Relaxed structures: Sb3O4Cl

One point defect at a time was put into Sb3O4Cl: Sb vacancy (3-fold site); Cl interstitial; H interstitial. The perfect cell has 32 atoms. Its lattice was held, and the atoms relaxed.

Sb3O4Cl (P2/c), relaxed in r2SCAN:
{"group": "P2/c", "cell": {"a": 9.811, "b": 5.319, "c": 5.643, "beta": 95.18}, "sites": [["Cl", "2f", 0.5, 0.2977, 0.25], ["O", "4g", 0.1162, 0.0847, 0.6031], ["O", "4g", 0.2098, 0.4734, 0.9545], ["Sb", "2e", 0, 0.1797, 0.25], ["Sb", "4g", 0.2932, 0.2939, 0.6994]]}

A neutral Sb vacancy (3-fold site) in Sb3O4Cl (P2/c), 32-atom cell, spin-polarized, relaxed in r2SCAN:
31
Lattice="-0.5003 5.3188 5.6212 -0.5003 -5.3188 5.6212 9.8109 0 -0.0158" pbc="T T T"
O 1.119 -0.315 0.97
Sb 9.52 0.895 1.831
O 8.372 -0.717 2.431
O 7.925 2.001 2.423
O 0.465 0.512 3.605
Cl 4.635 -1.678 4.142
Sb 9.247 -0.891 4.502
Sb 6.422 1.596 4.572
Sb 6.739 -3.756 4.715
Sb 0.045 4.267 4.689
O 1.525 -2.371 4.947
O 1.891 3.523 4.992
O 7.964 0.458 5.247
O 7.617 -2.103 5.494
O 8.38 -4.669 5.556
O 7.247 2.823 5.877
O 0.371 -0.376 6.259
Cl 4.649 1.19 6.44
Sb 2.436 3.942 6.811
Sb 1.841 -1.831 6.852
Cl 3.61 -3.836 6.986
Sb 6.588 -1.664 7.233
Sb 9.034 0.989 7.281
O 0.287 -2.832 7.429
Sb 6.248 3.576 7.395
O 1.519 2.47 7.8
O 7.912 -0.474 8.005
O 6.95 2.126 8.593
O 0.316 0.453 9.165
Sb 2.047 1.619 9.496
Cl 4.797 -1.198 9.557

A neutral Sb vacancy (3-fold site) in Sb3O4Cl (P2/c), 32-atom cell, spin-polarized, relaxed in PBEsol:
31
Lattice="-0.4283 5.4054 5.5907 -0.4283 -5.4054 5.5907 9.4006 0 0.0735" pbc="T T T"
O 1.137 -0.217 0.892
Sb 9.115 0.906 1.941
O 7.941 -0.654 2.524
O 7.503 2.105 2.721
O 0.58 0.424 3.561
Cl 4.52 -1.587 4.117
Sb 8.941 -1.018 4.518
Sb 6.264 1.59 4.484
Sb 0.054 4.386 4.621
Sb 6.409 -3.771 4.706
O 1.864 3.532 4.94
O 1.475 -2.499 4.955
O 7.682 0.371 5.279
O 7.947 -4.761 5.672
O 7.287 -2.209 5.654
O 7.125 2.79 5.851
O 0.49 -0.449 6.204
Sb 2.46 4.016 6.733
Cl 3.788 -3.944 6.831
Sb 1.855 -1.898 6.836
Cl 4.424 1.275 6.769
Sb 8.706 0.993 7.248
Sb 6.219 -1.635 7.324
Sb 6.007 3.556 7.323
O 0.284 -2.843 7.512
O 1.436 2.644 7.783
O 7.568 -0.44 8.078
O 6.891 2.266 8.63
O 0.458 0.456 9.053
Sb 2.122 1.683 9.375
Cl 4.64 -1.279 9.666

A neutral Cl interstitial in Sb3O4Cl (P2/c), 32-atom cell, relaxed in r2SCAN:
33
Lattice="-0.5003 5.3188 5.6212 -0.5003 -5.3188 5.6212 9.8109 0 -0.0158" pbc="T T T"
O 0.993 -0.538 0.592
Sb 9.658 1.028 1.264
Sb 6.889 -1.51 1.696
O 8.444 -0.325 2.259
O 7.478 2.495 3.083
O 0.762 0.643 3.38
Sb 2.446 1.736 3.881
Sb 2.336 -3.735 4.085
Cl 3.049 -1.146 4.242
Cl 5.952 -1.136 4.248
Sb 9.399 -0.72 4.24
Cl 4.496 3.934 4.247
Sb 6.651 -3.735 4.405
Sb 6.543 1.74 4.617
O 8.231 0.65 5.114
O 1.506 2.498 5.408
O 1.301 -2.999 5.644
O 7.433 3.059 5.802
O 7.398 -2.781 6.036
O 0.545 -0.327 6.236
Sb 2.102 -1.513 6.797
Sb 2.161 3.677 6.84
Cl 4.351 -3.706 6.936
Sb 9.14 1.024 7.215
Cl 4.128 1.616 7.179
Sb 6.322 -1.642 7.275
O 7.99 -0.538 7.899
O 1.084 2.539 8.077
O 1.061 -2.267 8.311
O 7.187 2.318 8.466
O 0.234 0.415 9.096
Sb 8.898 -1.106 9.863
O 7.75 0.417 10.639

A neutral Cl interstitial in Sb3O4Cl (P2/c), 32-atom cell, relaxed in PBEsol:
33
Lattice="-0.4283 5.4054 5.5907 -0.4283 -5.4054 5.5907 9.4006 0 0.0735" pbc="T T T"
O 1.053 -0.497 0.566
Sb 9.276 1.077 1.356
Sb 6.559 -1.563 1.771
O 8.07 -0.332 2.333
O 7.252 2.513 3.117
O 0.778 0.668 3.338
Sb 2.427 1.765 3.889
Sb 2.316 -3.779 4.059
Cl 2.925 -1.115 4.177
Sb 9.045 -0.756 4.305
Cl 4.345 4.063 4.268
Cl 5.765 -1.114 4.358
Sb 6.373 -3.78 4.476
Sb 6.263 1.765 4.647
O 7.911 0.669 5.198
O 1.436 2.513 5.418
O 1.253 -3.037 5.616
O 7.187 3.089 5.838
O 7.203 -2.785 6.061
O 0.62 -0.332 6.202
Sb 2.13 -1.564 6.765
Sb 2.185 3.725 6.804
Cl 4.17 -3.883 6.97
Cl 4.09 1.523 7.156
Sb 6.076 -1.68 7.322
Sb 8.814 1.077 7.254
O 7.636 -0.497 7.969
O 1.057 2.62 8.065
O 1.075 -2.317 8.288
O 7.008 2.368 8.51
O 0.367 0.402 9.02
Sb 8.616 -1.143 9.895
O 7.465 0.402 10.697

A neutral H interstitial in Sb3O4Cl (P2/c), 32-atom cell, relaxed in PBEsol (doubtful: this method may have relaxed the cell to another structure than the given one):
33
Lattice="-0.4283 5.4054 5.5907 -0.4283 -5.4054 5.5907 9.4006 0 0.0735" pbc="T T T"
Sb -0.095 0.927 1.317
Sb 6.436 -1.641 1.766
O 8.109 -0.51 2.325
O 7.24 2.499 3.064
O 0.889 0.474 3.288
Sb 2.531 1.655 3.79
Sb 2.388 -3.817 3.978
Sb 9.037 -0.911 4.246
Cl 4.356 3.888 4.244
Cl 4.16 -1.52 4.25
Sb 6.276 -3.889 4.506
Sb 6.216 1.567 4.506
O 7.763 0.391 5.07
O 1.579 2.303 5.438
O 1.475 -2.911 5.488
O 7.052 -2.591 5.819
O 6.99 2.783 5.905
H 1.347 0.654 5.981
O 0.683 4.854 6.104
O 0.945 -0.253 6.152
Sb 2.417 -1.646 6.726
Sb 2.262 3.682 6.736
Cl 4.226 -4.009 6.956
Cl 4.187 1.429 7.07
Sb 6.035 -1.687 7.276
Sb 8.547 1.271 7.381
O 7.591 -0.475 7.936
O 1.242 -2.368 8.209
O 1.183 2.818 8.179
O 7.087 2.291 8.582
O 0.228 0.555 9.051
Sb 8.609 -1.107 9.807
O 7.357 0.26 10.743
